Relaxed structures: BaIrIn4

In BaIrIn4, one In atom in 16 (next to 2 Ir) was replaced by Al, Ga or Ge. All runs used one cell of 24 atoms, in which the atoms and the lattice relaxed.

Al substituting for In (next to 2 Ir) in BaIrIn4 (Pmma), 1 in 16, relaxed in r2SCAN:
{"group": "C2/m", "cell": {"a": 15.961, "b": 8.888, "c": 11.641, "beta": 132.54}, "sites": [["Al", "2a", 0, 0, 0], ["Ba", "4i", 0.1762, 0.5, 0.7484], ["Ba", "4i", 0.177, 0, 0.7535], ["In", "2b", 0, 0.5, 0], ["In", "4i", 0.2473, 0, 0.4995], ["In", "8j", 0.0696, 0.2481, 0.4297], ["In", "8j", 0.1114, 0.2489, 0.9342], ["In", "8j", 0.1528, 0.2497, 0.2452], ["Ir", "4i", 0.0341, 0, 0.2346], ["Ir", "4i", 0.0354, 0.5, 0.2536]]}

Al substituting for In (next to 2 Ir) in BaIrIn4 (Pmma), 1 in 16, relaxed in PBEsol:
{"group": "C2/m", "cell": {"a": 15.657, "b": 8.815, "c": 11.49, "beta": 132.27}, "sites": [["Al", "2a", 0, 0, 0], ["Ba", "4i", 0.1783, 0.5, 0.7486], ["Ba", "4i", 0.179, 0, 0.7538], ["In", "2b", 0, 0.5, 0], ["In", "4i", 0.2476, 0, 0.4998], ["In", "8j", 0.0671, 0.2477, 0.4315], ["In", "8j", 0.1156, 0.249, 0.9356], ["In", "8j", 0.1519, 0.2498, 0.2452], ["Ir", "4i", 0.0315, 0, 0.2356], ["Ir", "4i", 0.0325, 0.5, 0.2532]]}

Al substituting for In (next to 2 Ir) in BaIrIn4 (Pmma), 1 in 16, relaxed in HSE06:
{"group": "C2/m", "cell": {"a": 15.859, "b": 8.878, "c": 11.613, "beta": 132.38}, "sites": [["Al", "2a", 0, 0, 0], ["Ba", "4i", 0.1768, 0.5, 0.7488], ["Ba", "4i", 0.1773, 0, 0.7538], ["In", "2b", 0, 0.5, 0], ["In", "4i", 0.2474, 0, 0.4992], ["In", "8j", 0.069, 0.2482, 0.43], ["In", "8j", 0.1123, 0.2489, 0.9344], ["In", "8j", 0.1524, 0.2499, 0.2452], ["Ir", "4i", 0.0341, 0, 0.2347], ["Ir", "4i", 0.0353, 0.5, 0.2534]]}

Ga substituting for In (next to 2 Ir) in BaIrIn4 (Pmma), 1 in 16, relaxed in r2SCAN:
{"group": "C2/m", "cell": {"a": 15.952, "b": 8.894, "c": 11.654, "beta": 132.6}, "sites": [["Ba", "4i", 0.1768, 0, 0.753], ["Ba", "4i", 0.1773, 0.5, 0.7482], ["Ga", "2a", 0, 0, 0], ["In", "2b", 0, 0.5, 0], ["In", "4i", 0.2473, 0, 0.4989], ["In", "8j", 0.0689, 0.2476, 0.4292], ["In", "8j", 0.1123, 0.2502, 0.934], ["In", "8j", 0.1528, 0.2509, 0.2457], ["Ir", "4i", 0.0339, 0, 0.2348], ["Ir", "4i", 0.0351, 0.5, 0.2536]]}

Ga substituting for In (next to 2 Ir) in BaIrIn4 (Pmma), 1 in 16, relaxed in PBEsol:
{"group": "C2/m", "cell": {"a": 15.654, "b": 8.819, "c": 11.499, "beta": 132.32}, "sites": [["Ba", "4i", 0.1788, 0, 0.7534], ["Ba", "4i", 0.1791, 0.5, 0.7482], ["Ga", "2a", 0, 0, 0], ["In", "2b", 0, 0.5, 0], ["In", "4i", 0.2477, 0, 0.4993], ["In", "8j", 0.0665, 0.2471, 0.431], ["In", "8j", 0.1162, 0.25, 0.9355], ["In", "8j", 0.1518, 0.2508, 0.2455], ["Ir", "4i", 0.0315, 0, 0.2358], ["Ir", "4i", 0.0321, 0.5, 0.2532]]}

Ga substituting for In (next to 2 Ir) in BaIrIn4 (Pmma), 1 in 16, relaxed in HSE06:
{"group": "C2/m", "cell": {"a": 15.858, "b": 8.877, "c": 11.629, "beta": 132.41}, "sites": [["Ba", "4i", 0.1771, 0, 0.7533], ["Ba", "4i", 0.1773, 0.5, 0.7484], ["Ga", "2a", 0, 0, 0], ["In", "2b", 0, 0.5, 0], ["In", "4i", 0.2476, 0, 0.4988], ["In", "8j", 0.0684, 0.2477, 0.4296], ["In", "8j", 0.1129, 0.2499, 0.9343], ["In", "8j", 0.1525, 0.2508, 0.2457], ["Ir", "4i", 0.0341, 0, 0.2357], ["Ir", "4i", 0.035, 0.5, 0.2533]]}

Ge substituting for In (next to 2 Ir) in BaIrIn4 (Pmma), 1 in 16, relaxed in r2SCAN:
{"group": "C2/m", "cell": {"a": 15.957, "b": 8.897, "c": 11.647, "beta": 132.65}, "sites": [["Ba", "4i", 0.1751, 0, 0.7518], ["Ba", "4i", 0.1772, 0.5, 0.7467], ["Ge", "2a", 0, 0, 0], ["In", "2b", 0, 0.5, 0], ["In", "4i", 0.2474, 0, 0.4974], ["In", "8j", 0.0684, 0.2473, 0.428], ["In", "8j", 0.1142, 0.2534, 0.9358], ["In", "8j", 0.1542, 0.2543, 0.2464], ["Ir", "4i", 0.0342, 0, 0.2307], ["Ir", "4i", 0.0349, 0.5, 0.2534]]}

Ge substituting for In (next to 2 Ir) in BaIrIn4 (Pmma), 1 in 16, relaxed in PBEsol:
{"group": "C2/m", "cell": {"a": 15.653, "b": 8.838, "c": 11.48, "beta": 132.37}, "sites": [["Ba", "4i", 0.1774, 0, 0.7525], ["Ba", "4i", 0.1791, 0.5, 0.7471], ["Ge", "2a", 0, 0, 0], ["In", "2b", 0, 0.5, 0], ["In", "4i", 0.2479, 0, 0.498], ["In", "8j", 0.066, 0.2468, 0.4298], ["In", "8j", 0.1177, 0.2529, 0.9369], ["In", "8j", 0.1532, 0.2538, 0.2463], ["Ir", "4i", 0.0316, 0, 0.2321], ["Ir", "4i", 0.0318, 0.5, 0.2532]]}

Ge substituting for In (next to 2 Ir) in BaIrIn4 (Pmma), 1 in 16, relaxed in HSE06:
{"group": "C2/m", "cell": {"a": 15.84, "b": 8.885, "c": 11.606, "beta": 132.41}, "sites": [["Ba", "4i", 0.1756, 0, 0.7522], ["Ba", "4i", 0.1774, 0.5, 0.7471], ["Ge", "2a", 0, 0, 0], ["In", "2b", 0, 0.5, 0], ["In", "4i", 0.2474, 0, 0.4972], ["In", "8j", 0.0679, 0.2475, 0.4285], ["In", "8j", 0.1148, 0.2532, 0.9362], ["In", "8j", 0.1539, 0.2543, 0.2464], ["Ir", "4i", 0.0342, 0, 0.2308], ["Ir", "4i", 0.0351, 0.5, 0.2534]]}

Ge substituting for In (next to 2 Ir) in BaIrIn4 (Pmma), 1 in 16, relaxed in HISS:
{"group": "C2/m", "cell": {"a": 15.781, "b": 8.853, "c": 11.557, "beta": 132.4}, "sites": [["Ba", "4i", 0.1756, 0, 0.7522], ["Ba", "4i", 0.1774, 0.5, 0.7468], ["Ge", "2a", 0, 0, 0], ["In", "2b", 0, 0.5, 0], ["In", "4i", 0.2472, 0, 0.497], ["In", "8j", 0.0682, 0.2473, 0.4283], ["In", "8j", 0.1143, 0.2534, 0.9361], ["In", "8j", 0.1538, 0.2547, 0.2466], ["Ir", "4i", 0.0345, 0, 0.2303], ["Ir", "4i", 0.0356, 0.5, 0.2537]]}
